Tetragonal LaNi2Sb2 from first principles

This crystal was derived from SrNi2Sb2 (I4/mmm) by replacing Sr by La.

We optimised the atoms and lattice with plane-wave PBEsol in VASP, keeping the symmetry. We then ran the hybrid HSE06 (VASP) on the result. For comparison we relaxed it with the machine-learned potential SevenNet-0 and r2SCAN (VASP).

Computing times, on virtual CPUs of a shared Intel Xeon server
Method | k-points | One run
PBEsol (VASP) | 9×9×9 | not given
r2SCAN+SOC (VASP) | 9×9×9 | not given
r2SCAN (VASP) | 9×9×9 | not given
HSE06 (VASP) | 8×8×8 | not given
HSE12 (VASP) | 8×8×8 | not given
SevenNet-0 | n/a | under 1 s on 1 CPU
PBEsol+DMFT (w2dynamics) | 10×10×10 | 5.7 min on 8 CPUs
One run is the wall time to compute the 5-atom cell from scratch, at fixed geometry with those k-points, plus any analysis of its bands, orbitals and charges, which differs between methods. HSE06 (VASP) takes its exact exchange from every second k-point along each axis. HSE12 (VASP) takes its exact exchange from every second k-point along each axis. DMFT's k-points and times are for primitive cells, which can have fewer atoms, and one run covers its bands and all the iterations of its loop.

A machine-learned potential finds that this structure, once disturbed, distorts and gains at least 30 meV per atom. The properties listed below are for a state with no moment on Ni. HSE06 tends to make a metal's bands too wide and its moments too large, so a GGA is often nearer to measurement. The density of states is a broadened average over interpolated bands, and can be 20% or more from the value at the Fermi level itself.

Tetragonal, I4/mmm (No. 139), with a = 4.360 Å, c = 10.540 Å
Ni 4d (0, 1/2, 1/4)
La 2a (0, 0, 0)
Sb 4e (0, 0, 0.3624)

Formation energy (eV/atom): PBEsol gives −0.686, SevenNet-0 gives −0.665, r2SCAN gives −0.714
Volume per atom (Å³): PBEsol gives 20.03, SevenNet-0 gives 20.91, r2SCAN gives 20.61
Density of states at E_F (states/eV per atom): PBEsol gives 0.40, HSE06 gives 0.29, r2SCAN gives 0.40
Highest phonon at Γ (cm⁻¹): SevenNet-0 gives 193, r2SCAN gives 220

It has no band gap in PBEsol. It has none in HSE06 or HSE12 either. Dynamical mean-field theory (PBEsol+DMFT in w2dynamics; U = 8.5 eV and J = 0.93 eV on Ni d; a static U of 2 eV on Sb p; no 4f states) describes the paramagnet at 600 K. Such results depend on U and J, and some true Mott insulators stay metals. The paramagnet is a Fermi liquid. It has a mass enhancement of 1.2 and no large unscreened d moment.

At 0 K, local-orbital PBEsol in the program SIESTA finds it unstable, with imaginary vibration at the zone centre (down to 42i cm⁻¹).